Relaxed structures: Mo4GaS8

The amount of Se in Mo4GaS8 was varied, by putting it in place of one S atom (3-fold site) in cells of 52 and 13 atoms. In each cell the atoms and the lattice relaxed.

Mo4GaS8 (F-43m), spin-polarized, relaxed in r2SCAN:
{"group": "F-43m", "cell": {"a": 9.782}, "sites": [["Ga", "4c", 0.25, 0.25, 0.25], ["Mo", "16e", 0.1481, 0.1481, 0.8519], ["S", "16e", 0.1151, 0.1151, 0.1151], ["S", "16e", 0.1169, 0.1169, 0.6169]]}

Se substituting for S (3-fold site) in Mo4GaS8 (F-43m), 3.12% Se, spin-polarized, relaxed in r2SCAN:
{"group": "R3m", "cell": {"a": 13.831, "c": 17.033}, "sites": [["Ga", "3a", 0, 0, 0.0016], ["Ga", "9b", 0.0008, 0.5004, 0.0022], ["Mo", "3a", 0, 0, 0.3984], ["Mo", "9b", 0.0678, 0.1357, 0.5356], ["Mo", "9b", 0.1677, 0.3353, 0.7329], ["Mo", "9b", 0.2012, 0.1006, 0.2009], ["Mo", "18c", 0.0304, 0.2679, 0.8703], ["S", "3a", 0, 0, 0.1361], ["S", "9b", 0.0008, 0.5004, 0.1367], ["S", "9b", 0.0011, 0.5005, 0.6357], ["S", "9b", 0.0768, 0.1536, 0.2886], ["S", "9b", 0.0803, 0.1607, 0.7933], ["S", "9b", 0.1764, 0.0882, 0.4566], ["S", "9b", 0.1805, 0.0902, 0.9567], ["S", "18c", 0.0122, 0.2578, 0.1227], ["S", "18c", 0.0133, 0.2561, 0.6238], ["Se", "3a", 0, 0, 0.6437]]}

Se substituting for S (3-fold site) in Mo4GaS8 (F-43m), 3.12% Se, spin-polarized, relaxed in PBEsol:
{"group": "R3m", "cell": {"a": 13.678, "c": 16.766}, "sites": [["Ga", "3a", 0, 0, 0.0017], ["Ga", "9b", 0, 0.5, 0.0015], ["Mo", "3a", 0, 0, 0.3984], ["Mo", "9b", 0.0001, 0.5, 0.3993], ["Mo", "9b", 0.069, 0.1379, 0.5352], ["Mo", "9b", 0.1965, 0.0983, 0.2026], ["Mo", "18c", 0.0297, 0.2654, 0.8697], ["S", "3a", 0, 0, 0.138], ["S", "9b", 0.0758, 0.1517, 0.2893], ["S", "9b", 0.0772, 0.1544, 0.7915], ["S", "9b", 0.1668, 0.3337, 0.9699], ["S", "9b", 0.1669, 0.3338, 0.471], ["S", "9b", 0.1793, 0.0897, 0.4563], ["S", "9b", 0.182, 0.091, 0.9566], ["S", "18c", 0.013, 0.2565, 0.1235], ["S", "18c", 0.0153, 0.2576, 0.623], ["Se", "3a", 0, 0, 0.6441]]}

Se substituting for S (3-fold site) in Mo4GaS8 (F-43m), 12.5% Se, spin-polarized, relaxed in r2SCAN:
{"group": "R3m", "cell": {"a": 6.932, "c": 17.085}, "sites": [["Ga", "3a", 0, 0, 0.0009], ["Mo", "3a", 0, 0, 0.3991], ["Mo", "9b", 0.1973, 0.3945, 0.202], ["S", "3a", 0, 0, 0.1353], ["S", "9b", 0.1761, 0.3522, 0.4575], ["S", "9b", 0.1803, 0.3605, 0.956], ["Se", "3a", 0, 0, 0.6427]]}

Se substituting for S (3-fold site) in Mo4GaS8 (F-43m), 12.5% Se, spin-polarized, relaxed in PBEsol:
{"group": "R3m", "cell": {"a": 6.853, "c": 16.836}, "sites": [["Ga", "3a", 0, 0, 0.0004], ["Mo", "3a", 0, 0, 0.399], ["Mo", "9b", 0.1955, 0.391, 0.202], ["S", "3a", 0, 0, 0.1365], ["S", "9b", 0.1787, 0.3574, 0.4573], ["S", "9b", 0.1823, 0.3647, 0.9557], ["Se", "3a", 0, 0, 0.6439]]}
